Relaxed structures: SnSi7

In SnSi7, one Si atom in 28 (next to 4 Si) was replaced by B, P or Bi. All runs used one cell of 32 atoms, in which the atoms and the lattice relaxed.

B substituting for Si (next to 4 Si) in SnSi7 (P-43m), 1 in 28, relaxed in PBE:
{"group": "I-42m", "cell": {"a": 11.136, "c": 11.079}, "sites": [["B", "2a", 0, 0, 0], ["Si", "2b", 0, 0, 0.5], ["Si", "4c", 0, 0.5, 0], ["Si", "8i", 0.1051, 0.1051, 0.8847], ["Si", "8i", 0.1199, 0.1199, 0.3677], ["Si", "16j", 0.0013, 0.2456, 0.7556], ["Si", "16j", 0.1189, 0.3786, 0.633], ["Sn", "8i", 0.2467, 0.2467, 0.9972]]}

P substituting for Si (next to 4 Si) in SnSi7 (P-43m), 1 in 28, relaxed in PBE:
{"group": "I-42m", "cell": {"a": 11.168, "c": 11.265}, "sites": [["P", "2a", 0, 0, 0], ["Si", "2b", 0, 0, 0.5], ["Si", "4c", 0, 0.5, 0], ["Si", "8i", 0.1177, 0.1177, 0.869], ["Si", "8i", 0.1195, 0.1195, 0.3691], ["Si", "16j", 0.0016, 0.2496, 0.2496], ["Si", "16j", 0.1181, 0.3809, 0.632], ["Sn", "8i", 0.2492, 0.2492, 0.0014]]}

Bi substituting for Si (next to 4 Si) in SnSi7 (P-43m), 1 in 28, relaxed in PBE:
{"group": "I-42m", "cell": {"a": 11.282, "c": 11.371}, "sites": [["Bi", "2a", 0, 0, 0], ["Si", "2b", 0, 0, 0.5], ["Si", "4c", 0, 0.5, 0], ["Si", "8i", 0.1178, 0.1178, 0.3698], ["Si", "8i", 0.133, 0.133, 0.8524], ["Si", "16j", 0.0007, 0.2537, 0.2549], ["Si", "16j", 0.1161, 0.3811, 0.1297], ["Sn", "8i", 0.2475, 0.2475, 0.5019]]}
